Crystal record: AlIn2Ga3As2Sb4 (C222)

This crystal was built from Ga3AsSb2 (F222; itself made from GaSb by substitution) by making a 1 + 1 superlattice of Ga and In (010) planes (on the ordered crystal's own axes), then replacing 33.3% of the In by Al in an ordered pattern.

We optimised the atoms and lattice with plane-wave r2SCAN in our DFT code, keeping the symmetry. For comparison we relaxed it with PBEsol (our DFT code) and the machine-learned potential SevenNet-l3i5.

Computing times, on virtual CPUs of a shared AMD EPYC server
Method | k-points | One run
r2SCAN (our DFT code) | 10×4×10 | 2.9 min on 2 CPUs
r2SCAN (VASP) | 10×4×10 | not given
PBEsol (our DFT code) | 10×4×10 | 3.4 min on 1 CPU
MVS (VASP) | 10×4×10 | not given
r2SCAN+D3(BJ)-ATM+SOC (our DFT code) | 10×4×10 | 4 min on 8 CPUs
HSE06 (our DFT code) | 10×4×10 | 1.9 min on 16 CPUs
HSE12s (our DFT code) | 10×4×10 | 2.1 min on 16 CPUs
SevenNet-l3i5 | n/a | under 1 s on 1 CPU
One run is the wall time to compute the 12-atom cell from scratch, at fixed geometry with those k-points, plus any analysis of its bands, orbitals and charges, which differs between methods.

A machine-learned potential finds that this structure, once disturbed, distorts and gains at least 9 meV per atom. The density of states is a broadened average over interpolated bands, and can be 20% or more from the value at the Fermi level itself.

The crystal is orthorhombic (C222). Its primitive cell in fractional coordinates:
a, b, c = 3.137, 7.698, 11.672 Å; α, β, γ = 90°, 82.28°, 90°
Al 0 0.25 0.5
Ga 0.5 0.75 0.5
Ga 0.1728 0.75 0.1544
Ga 0.8272 0.75 0.8456
In 0.6744 0.25 0.1512
In 0.3256 0.25 0.8488
As 0 0.9784 0
As 0.5 0.5216 0
Sb 0.6798 0.9948 0.6619
Sb 0.1583 0.5052 0.6619
Sb 0.3202 0.9948 0.3381
Sb 0.8417 0.5052 0.3381

Method | Formation energy (eV/atom) | Volume per atom (Å³) | Density of states within 0.4 eV of E_F (states/eV per atom)
r2SCAN | 0.048 | 23.28 | 0.36
PBEsol | 0.020 | 22.64 | 0.39
SevenNet-l3i5 | 0.028 | 24.21 | n/a

It has no band gap in r2SCAN. It has none in HSE06 or HSE12s either.

At 0 K, SevenNet-l3i5 finds it unstable, with imaginary vibration in a supercell of 48 atoms (down to 44i cm⁻¹). In r2SCAN it is unstable against its elements.